Relaxed structures: GaO

Films of GaO were cut with (010) or (100) faces. Each has the bulk's composition, and bare surfaces. The in-plane lattice was held at the bulk's, and all atoms relaxed.

GaO (Immm), relaxed in r2SCAN+rVV10:
{"group": "Immm", "cell": {"a": 3.264, "b": 3.955, "c": 8.204}, "sites": [["Ga", "4i", 0, 0, 0.1471], ["O", "4j", 0, 0.5, 0.2248]]}

The (010) surface of GaO (Immm), 9.9 Å film, relaxed in r2SCAN+rVV10:
20
Lattice="8.2041 0 0 0 3.2642 0 0 0 20.936" pbc="T T F"
O 1.956 0 6.493
O 6.248 0 6.493
Ga 2.891 1.632 6.62
Ga 5.313 1.632 6.62
Ga 1.209 0 8.433
Ga 6.995 0 8.433
O 2.262 1.632 8.501
O 5.942 1.632 8.501
O 1.829 0 10.468
O 6.375 0 10.468
Ga 2.884 1.632 10.468
Ga 5.32 1.632 10.468
O 2.262 1.632 12.435
O 5.942 1.632 12.435
Ga 1.209 0 12.503
Ga 6.995 0 12.503
Ga 2.891 1.632 14.316
Ga 5.313 1.632 14.316
O 1.956 0 14.443
O 6.248 0 14.443

The (100) surface of GaO (Immm), 9.8 Å film, relaxed in HSE06:
24
Lattice="8.2623 0 0 0 3.9405 0 0 0 21.2073" pbc="T T F"
O 2.309 0 6.467
O 5.953 0 6.467
Ga 2.913 1.97 6.574
Ga 5.35 1.97 6.574
Ga 1.221 0 8.049
Ga 7.041 0 8.049
O 1.868 1.97 8.137
O 6.394 1.97 8.137
O 2.23 0 9.76
O 6.032 0 9.76
Ga 2.905 1.97 9.8
Ga 5.358 1.97 9.8
Ga 1.226 0 11.408
Ga 7.036 0 11.408
O 1.901 1.97 11.447
O 6.361 1.97 11.447
O 2.263 0 13.07
O 5.999 0 13.07
Ga 2.91 1.97 13.158
Ga 5.352 1.97 13.158
Ga 1.218 0 14.634
Ga 7.044 0 14.634
O 1.822 1.97 14.741
O 6.44 1.97 14.741

The (100) surface of GaO (Immm), 9.8 Å film, relaxed in PBEsol:
24
Lattice="8.2414 0 0 0 3.968 0 0 0 21.2073" pbc="T T F"
O 2.319 0 6.506
O 5.923 0 6.506
Ga 2.909 1.984 6.608
Ga 5.333 1.984 6.608
Ga 1.21 0 8.074
Ga 7.032 0 8.074
O 1.829 1.984 8.16
O 6.412 1.984 8.16
O 2.252 0 9.768
O 5.99 0 9.768
Ga 2.905 1.984 9.806
Ga 5.336 1.984 9.806
Ga 1.215 0 11.402
Ga 7.026 0 11.402
O 1.869 1.984 11.439
O 6.372 1.984 11.439
O 2.291 0 13.047
O 5.95 0 13.047
Ga 2.911 1.984 13.134
Ga 5.331 1.984 13.134
Ga 1.212 0 14.599
Ga 7.03 0 14.599
O 1.802 1.984 14.702
O 6.44 1.984 14.702

The (100) surface of GaO (Immm), 9.8 Å film, relaxed in r2SCAN:
24
Lattice="8.2294 0 0 0 3.9538 0 0 0 21.2073" pbc="T T F"
O 2.31 0 6.496
O 5.919 0 6.496
Ga 2.903 1.977 6.596
Ga 5.326 1.977 6.596
Ga 1.212 0 8.068
Ga 7.018 0 8.068
O 1.844 1.977 8.153
O 6.385 1.977 8.153
O 2.238 0 9.766
O 5.991 0 9.766
Ga 2.898 1.977 9.804
Ga 5.331 1.977 9.804
Ga 1.217 0 11.403
Ga 7.013 0 11.403
O 1.876 1.977 11.441
O 6.353 1.977 11.441
O 2.271 0 13.054
O 5.959 0 13.054
Ga 2.903 1.977 13.139
Ga 5.326 1.977 13.139
Ga 1.211 0 14.612
Ga 7.018 0 14.612
O 1.805 1.977 14.711
O 6.425 1.977 14.711

The (100) surface of GaO (Immm), 9.8 Å film, relaxed in r2SCAN+rVV10:
24
Lattice="8.2041 0 0 0 3.9547 0 0 0 21.2073" pbc="T T F"
O 2.307 0 6.519
O 5.897 0 6.519
Ga 2.893 1.977 6.618
Ga 5.311 1.977 6.618
Ga 1.207 0 8.086
Ga 6.997 0 8.086
O 1.827 1.977 8.169
O 6.377 1.977 8.169
O 2.245 0 9.772
O 5.959 0 9.772
Ga 2.89 1.977 9.81
Ga 5.314 1.977 9.81
Ga 1.212 0 11.397
Ga 6.993 0 11.397
O 1.857 1.977 11.435
O 6.347 1.977 11.435
O 2.275 0 13.038
O 5.929 0 13.038
Ga 2.895 1.977 13.121
Ga 5.309 1.977 13.121
Ga 1.209 0 14.589
Ga 6.995 0 14.589
O 1.795 1.977 14.689
O 6.409 1.977 14.689
